Mg2CdY3PtCu2 (Amm2)

Mg2CdY3PtCu2 was modelled from Mg3Y3PtCu2 (P-62m) by replacing 33.3% of the Mg by Cd in an ordered pattern.

Method
VASP relaxed the cell in r2SCAN, with PBE PAW potentials (Mg, Cu, Y_sv, Cd, Pt), a 500 eV cutoff, Gaussian smearing of 0.1 eV. A copy was also relaxed with PBEsol (GPAW) and the machine-learned potential PET-OMat-S.

Computing times, on virtual CPUs of a shared Intel Xeon server
Method | k-points | One run
r2SCAN (VASP) | 5×5×8 | not given
PBEsol (GPAW) | 5×5×8 | 1.7 min on 4 CPUs
rSCAN (GPAW) | 5×5×8 | 3.3 min on 8 CPUs
MS-B86bl (VASP) | 5×5×8 | not given
PET-OMat-S | n/a | under 1 s on 1 CPU
One run is the wall time to compute the 9-atom cell from scratch, at fixed geometry with those k-points, plus any analysis of its bands, orbitals and charges, which differs between methods.

Optical values are for the mean permittivity over polarisations, from direct transitions, broadened by 0.1 eV or more, and lack excitons, local fields and phonons. They have a k-mesh of their own (8×8×12), which can leave them a few per cent off. Free electrons have Gaussian fillings of 0.2 eV here, and an assumed damping of 0.1 eV. In tests on known metals, the reflectance of orange or red light was typically 5 points off, but up to 30 in coloured ones such as copper and gold. In tests on known crystals, the index and extinction at 193 nm were typically 0.1 off, and at times 0.6. The density of states is a broadened average over interpolated bands, and can be 20% or more from the value at the Fermi level itself.

Structure
The crystal is orthorhombic (Amm2). Its primitive cell in POSCAR format:
Mg2CdY3PtCu2
1.0
7.3335 -0.0375 0
-3.6992 6.4073 0
0 0 4.1027
Cd Mg Cu Y Pt
1 2 2 3 1
Direct
0 0.2554 0.5
0.243 0.0006 0.5
0.757 0.7577 0.5
0.6609 0.3333 0.5
0.3391 0.6724 0.5
0 0.5873 0
0.6 0.0053 0
0.4 0.4053 0
0 0.9827 0

Properties
Property | r2SCAN | PBEsol | PET-OMat-S
Formation energy (eV/atom) | −0.487 | −0.446 | −0.469
Volume per atom (Å³) | 21.36 | 20.71 | 21.54
Reflectance at 589 nm (%) | 59.3 | 63.3 | n/a
Refractive index at 589 nm | 2.10 | 1.99 | n/a
Extinction coefficient at 193 nm | 1.77 | 1.85 | n/a
Bulk modulus (GPa) | n/a | n/a | 66
Density of states within 0.4 eV of E_F (states/eV per atom) | 0.80 | 0.85 | n/a

It has no band gap in r2SCAN.

Stability
At 0 K, PET-OMat-S finds no imaginary vibration in a supercell of 18 atoms. Its r2SCAN energy of mixing from Mg3Y3PtCu2 and Cd3Y3PtCu2 in the P-62m structure is −9 meV/atom.